Relaxed structures: BaAl4

In BaAl4, one Ba atom in 5 was replaced by K or Rb. All runs used one cell of 25 atoms, in which the atoms and the lattice relaxed.

K substituting for Ba in BaAl4 (I4/mmm), 1 in 5, relaxed in PBEsol (GPAW):
{"group": "I4/m", "cell": {"a": 10.038, "c": 11.372}, "sites": [["Al", "4d", 0, 0.5, 0.25], ["Al", "4e", 0, 0, 0.383], ["Al", "16i", 0.0994, 0.2984, 0.1173], ["Al", "16i", 0.1001, 0.7997, 0.2507], ["Ba", "8h", 0.1001, 0.3006, 0.5], ["K", "2a", 0, 0, 0]]}

Rb substituting for Ba in BaAl4 (I4/mmm), 1 in 5, relaxed in PBEsol (GPAW):
{"group": "I4/m", "cell": {"a": 10.07, "c": 11.38}, "sites": [["Al", "4d", 0, 0.5, 0.25], ["Al", "4e", 0, 0, 0.3825], ["Al", "16i", 0.0999, 0.2995, 0.1176], ["Al", "16i", 0.1001, 0.7993, 0.2505], ["Ba", "8h", 0.0999, 0.3004, 0.5], ["Rb", "2a", 0, 0, 0]]}
